Relaxed structures: TiO2

The amount of Co in TiO2 was varied, by putting it in place of one Ti atom in cells of 48, 24 and 12 atoms. In each cell the atoms and the lattice relaxed.

Co substituting for Ti in TiO2 (Pbcn), 6.25% Co, spin-polarized, relaxed in r2SCAN (doubtful: the run may have ended in a false, metastable or unconverged electronic or spin state):
{"group": "C2", "cell": {"a": 13.342, "b": 11.033, "c": 9.08, "beta": 132.86}, "sites": [["Co", "2b", 0, 0.5344, 0.5], ["O", "4c", 0.083, 0.4341, 0.9456], ["O", "4c", 0.0835, 0.4348, 0.4509], ["O", "4c", 0.0844, 0.1844, 0.4698], ["O", "4c", 0.0845, 0.9345, 0.449], ["O", "4c", 0.0846, 0.9343, 0.9493], ["O", "4c", 0.0846, 0.6836, 0.9706], ["O", "4c", 0.0848, 0.6849, 0.4687], ["O", "4c", 0.0852, 0.1836, 0.9709], ["O", "4c", 0.1649, 0.3159, 0.3011], ["O", "4c", 0.1652, 0.5664, 0.7788], ["O", "4c", 0.1654, 0.5652, 0.2801], ["O", "4c", 0.1656, 0.0661, 0.7801], ["O", "4c", 0.1656, 0.8161, 0.8009], ["O", "4c", 0.1658, 0.0657, 0.2804], ["O", "4c", 0.1659, 0.8162, 0.3014], ["O", "4c", 0.1661, 0.3162, 0.8015], ["Ti", "2a", 0, 0.0371, 0], ["Ti", "2a", 0, 0.5374, 0], ["Ti", "2b", 0, 0.0384, 0.5], ["Ti", "4c", 0.001, 0.7865, 0.7504], ["Ti", "4c", 0.0015, 0.2862, 0.7533], ["Ti", "4c", 0.2472, 0.7123, 0.7457], ["Ti", "4c", 0.2486, 0.9624, 0.4994], ["Ti", "4c", 0.2494, 0.4638, 0.9973], ["Ti", "4c", 0.2498, 0.2131, 0.7496]]}

Co substituting for Ti in TiO2 (Pbcn), 6.25% Co, spin-polarized, relaxed in PBEsol (doubtful):
{"group": "C2", "cell": {"a": 13.256, "b": 10.937, "c": 9.03, "beta": 132.63}, "sites": [["Co", "2b", 0, 0.5517, 0.5], ["O", "4c", 0.0795, 0.4376, 0.4497], ["O", "4c", 0.0813, 0.6785, 0.4695], ["O", "4c", 0.0839, 0.9333, 0.9487], ["O", "4c", 0.0842, 0.1836, 0.4702], ["O", "4c", 0.0844, 0.434, 0.9482], ["O", "4c", 0.0847, 0.6837, 0.9699], ["O", "4c", 0.0856, 0.9321, 0.4493], ["O", "4c", 0.0868, 0.1843, 0.9714], ["O", "4c", 0.1618, 0.5641, 0.7717], ["O", "4c", 0.1647, 0.0664, 0.2791], ["O", "4c", 0.165, 0.3162, 0.3043], ["O", "4c", 0.165, 0.5654, 0.2803], ["O", "4c", 0.1652, 0.0653, 0.7801], ["O", "4c", 0.1658, 0.816, 0.8012], ["O", "4c", 0.1659, 0.8148, 0.3021], ["O", "4c", 0.1678, 0.3163, 0.8029], ["Ti", "2a", 0, 0.0384, 0], ["Ti", "2a", 0, 0.5381, 0], ["Ti", "2b", 0, 0.0342, 0.5], ["Ti", "4c", 0.0007, 0.7884, 0.7506], ["Ti", "4c", 0.0012, 0.2902, 0.746], ["Ti", "4c", 0.2454, 0.4623, 0.5012], ["Ti", "4c", 0.2479, 0.464, 0.9943], ["Ti", "4c", 0.248, 0.2127, 0.2472], ["Ti", "4c", 0.2496, 0.2094, 0.749]]}

Co substituting for Ti in TiO2 (Pbcn), 6.25% Co, spin-polarized, relaxed in r2SCAN+rVV10 (doubtful: the run may have ended in a false, metastable or unconverged electronic or spin state):
{"group": "C2", "cell": {"a": 13.316, "b": 11.001, "c": 9.061, "beta": 132.85}, "sites": [["Co", "2b", 0, 0.5347, 0.5], ["O", "4c", 0.0832, 0.4338, 0.946], ["O", "4c", 0.0836, 0.4344, 0.4512], ["O", "4c", 0.0845, 0.184, 0.4697], ["O", "4c", 0.0845, 0.934, 0.4492], ["O", "4c", 0.0847, 0.9339, 0.9496], ["O", "4c", 0.0847, 0.6832, 0.9705], ["O", "4c", 0.0848, 0.6844, 0.4687], ["O", "4c", 0.0854, 0.1832, 0.9709], ["O", "4c", 0.1648, 0.3163, 0.3009], ["O", "4c", 0.1649, 0.5668, 0.7787], ["O", "4c", 0.1653, 0.5657, 0.2803], ["O", "4c", 0.1655, 0.0665, 0.7801], ["O", "4c", 0.1656, 0.8166, 0.8008], ["O", "4c", 0.1657, 0.0661, 0.2805], ["O", "4c", 0.1658, 0.8165, 0.3011], ["O", "4c", 0.166, 0.3166, 0.8011], ["Ti", "2a", 0, 0.0372, 0], ["Ti", "2a", 0, 0.5375, 0], ["Ti", "2b", 0, 0.0384, 0.5], ["Ti", "4c", 0.001, 0.7866, 0.7503], ["Ti", "4c", 0.0015, 0.2863, 0.753], ["Ti", "4c", 0.2474, 0.7123, 0.7459], ["Ti", "4c", 0.2488, 0.9623, 0.4995], ["Ti", "4c", 0.2494, 0.4638, 0.9974], ["Ti", "4c", 0.2499, 0.213, 0.7497]]}

Co substituting for Ti in TiO2 (Pbcn), 12.5% Co, spin-polarized, relaxed in r2SCAN (doubtful: the run may have ended in a false, metastable or unconverged electronic or spin state):
24
Lattice="-4.5367 0 -4.89 4.529 0 -4.8828 4.5328 -5.5188 0.0036" pbc="T T T"
Ti 2.26 -3.738 -8.549
Ti -0.022 -0.966 -8.532
O 3.493 -4.871 -7.724
O 3.306 -2.106 -7.732
O 1.239 -3.414 -6.916
O 1.042 -0.655 -6.938
Co 4.528 -4.531 -6.104
Ti 2.261 -1.773 -6.133
O -1.248 -3.414 -5.3
O 3.329 -3.424 -5.288
O -1.052 -0.655 -5.278
O 3.492 -0.65 -5.275
O 1.035 -4.86 -4.489
O 5.563 -4.871 -4.485
O 1.235 -2.117 -4.492
O 5.75 -2.106 -4.477
Ti 2.264 -3.73 -3.663
Ti 0.013 -0.966 -3.684
O 3.492 -4.86 -2.837
O 3.292 -2.117 -2.834
O 1.035 -0.65 -2.051
O 1.198 -3.424 -2.038
Ti 4.532 -4.557 -1.218
Ti 2.266 -1.773 -1.193

Co substituting for Ti in TiO2 (Pbcn), 12.5% Co, spin-polarized, relaxed in PBEsol (doubtful):
24
Lattice="-4.525 0 -4.9041 4.463 0 -4.8464 4.494 -5.4374 0.0289" pbc="T T T"
Ti 2.193 -3.675 -8.517
Ti -0.063 -0.916 -8.473
O 3.219 -2.052 -7.715
O 3.448 -4.757 -7.649
O 1.168 -3.335 -6.91
O 0.974 -0.586 -6.87
Co 4.455 -4.627 -6.065
Ti 2.287 -1.817 -6.067
O 3.288 -3.391 -5.293
O -1.246 -3.335 -5.279
O -1.052 -0.586 -5.318
O 3.43 -0.628 -5.207
O 1.01 -4.804 -4.492
O 5.462 -4.757 -4.481
O 1.214 -2.096 -4.473
O 5.691 -2.052 -4.416
Ti -0.014 -0.916 -3.716
Ti 2.224 -3.69 -3.642
O 3.438 -4.804 -2.792
O 3.233 -2.096 -2.811
O 1.017 -0.628 -2.077
O 1.159 -3.391 -1.991
Ti 4.486 -4.492 -1.19
Ti 2.16 -1.817 -1.217

Co substituting for Ti in TiO2 (Pbcn), 12.5% Co, spin-polarized, relaxed in r2SCAN+rVV10 (doubtful: the run may have ended in a false, metastable or unconverged electronic or spin state):
24
Lattice="-4.5273 0 -4.881 4.5192 0 -4.8734 4.5233 -5.503 0.0038" pbc="T T T"
Ti 2.255 -3.727 -8.533
Ti -0.021 -0.962 -8.516
O 3.484 -4.86 -7.706
O 3.3 -2.105 -7.717
O 1.234 -3.4 -6.904
O 1.041 -0.648 -6.925
Co 4.518 -4.518 -6.093
Ti 2.255 -1.769 -6.12
O -1.244 -3.4 -5.289
O 3.324 -3.41 -5.276
O -1.051 -0.648 -5.268
O 3.483 -0.643 -5.263
O 1.034 -4.851 -4.481
O 5.553 -4.86 -4.48
O 1.23 -2.115 -4.484
O 5.737 -2.105 -4.469
Ti 2.259 -3.718 -3.656
Ti 0.011 -0.962 -3.677
O 3.483 -4.851 -2.831
O 3.287 -2.115 -2.828
O 1.194 -3.41 -2.036
O 1.035 -0.643 -2.049
Ti 4.522 -4.545 -1.215
Ti 2.262 -1.769 -1.192

Co substituting for Ti in TiO2 (Pbcn), 25% Co, spin-polarized, relaxed in r2SCAN:
12
Lattice="-4.4551 0 -0.0506 -0.0544 0 -4.8852 0 -5.4019 0" pbc="T T T"
O -3.503 -4.734 -4.583
O -3.268 -2.055 -4.501
Ti -2.268 -3.673 -3.689
Ti -0.041 -0.878 -3.664
O -1.269 -2.055 -2.878
O -1.034 -4.734 -2.796
O -3.47 -0.569 -2.08
O -3.324 -3.348 -2.044
Co -0.014 -4.592 -1.221
Ti -2.241 -1.857 -1.247
O -1.159 -3.348 -0.45
O -1.012 -0.569 -0.413

Co substituting for Ti in TiO2 (Pbcn), 25% Co, spin-polarized, relaxed in PBEsol:
12
Lattice="-4.4485 0 -0.0464 -0.05 0 -4.8533 0 -5.3949 0" pbc="T T T"
O -3.507 -4.723 -4.562
O -3.261 -2.058 -4.464
Ti -2.262 -3.665 -3.663
Ti -0.038 -0.882 -3.64
O -1.263 -2.058 -2.863
O -1.016 -4.723 -2.764
O -3.447 -0.56 -2.071
O -3.312 -3.343 -2.028
Co -0.013 -4.593 -1.213
Ti -2.237 -1.862 -1.237
O -1.161 -3.343 -0.445
O -1.026 -0.56 -0.402

Co substituting for Ti in TiO2 (Pbcn), 25% Co, spin-polarized, relaxed in r2SCAN+rVV10 (doubtful):
12
Lattice="-4.5124 0 -0.0076 -0.008 0 -4.8688 0 -5.5043 0" pbc="T T T"
O -3.49 -4.856 -4.483
O -3.296 -2.115 -4.474
Ti -2.262 -3.729 -3.655
Ti -0.006 -0.961 -3.652
O -1.034 -4.856 -2.828
O -1.228 -2.115 -2.836
O -3.471 -0.645 -2.057
O -3.307 -3.41 -2.025
Co -0.002 -4.527 -1.217
Ti -2.258 -1.757 -1.221
O -1.209 -3.41 -0.417
O -1.045 -0.645 -0.385
